Relaxed structures: CoAl2

One point defect at a time was put into CoAl2: Co vacancy; Al-on-Co antisite. The perfect cell has 27 atoms. Its lattice was held, and the atoms relaxed.

A neutral Co vacancy in CoAl2 (P-3m1), 27-atom cell, spin-polarized, relaxed in PBEsol (VASP):
{"group": "R-3m", "cell": {"a": 8.275, "c": 18.185}, "sites": [["Al", "18h", 0.11, 0.555, 0.4341], ["Al", "18h", 0.1101, 0.2202, 0.0963], ["Al", "18h", 0.111, 0.222, 0.4361], ["Co", "6c", 0, 0, 0.3341], ["Co", "18f", 0, 0.3416, 0]]}

A neutral Al-on-Co antisite in CoAl2 (P-3m1), 27-atom cell, spin-polarized, relaxed in PBEsol (VASP):
{"group": "R-3m", "cell": {"a": 8.275, "c": 18.185}, "sites": [["Al", "3a", 0, 0, 0], ["Al", "18h", 0.1015, 0.5507, 0.7762], ["Al", "18h", 0.1091, 0.5546, 0.4328], ["Al", "18h", 0.1109, 0.5555, 0.0971], ["Co", "6c", 0, 0, 0.3321], ["Co", "18f", 0, 0.3209, 0]]}
